Relaxed structures: LiBO2

In LiBO2, every Li atom was replaced by Na or Cu. Each began in the structure of LiBO2, and the atoms and the lattice relaxed within its symmetry.

LiBO2 (P21/c), relaxed in PBEsol (Quantum ESPRESSO):
{"group": "P2_1/c", "cell": {"a": 5.818, "b": 4.365, "c": 6.438, "beta": 114.51}, "sites": [["B", "4e", 0.1251, 0.1767, 0.7734], ["Li", "4e", 0.435, 0.7126, 0.846], ["O", "4e", 0.0859, 0.6434, 0.2593], ["O", "4e", 0.3572, 0.2226, 0.3195]]}

NaBO2 (P21/c), relaxed in r2SCAN (VASP) (doubtful: two programs disagree under PBEsol):
{"group": "P2_1/c", "cell": {"a": 6.147, "b": 4.471, "c": 7.766, "beta": 108.09}, "sites": [["B", "4e", 0.1181, 0.1766, 0.78], ["Na", "4e", 0.4509, 0.7434, 0.8626], ["O", "4e", 0.0713, 0.6345, 0.2677], ["O", "4e", 0.3374, 0.2428, 0.3353]]}

CuBO2 (P21/c), relaxed in r2SCAN (VASP):
{"group": "P2_1/c", "cell": {"a": 6.466, "b": 4.548, "c": 6.258, "beta": 104.13}, "sites": [["B", "4e", 0.0904, 0.1844, 0.7307], ["Cu", "4e", 0.4817, 0.5512, 0.7927], ["O", "4e", 0.0605, 0.6183, 0.236], ["O", "4e", 0.2721, 0.222, 0.178]]}
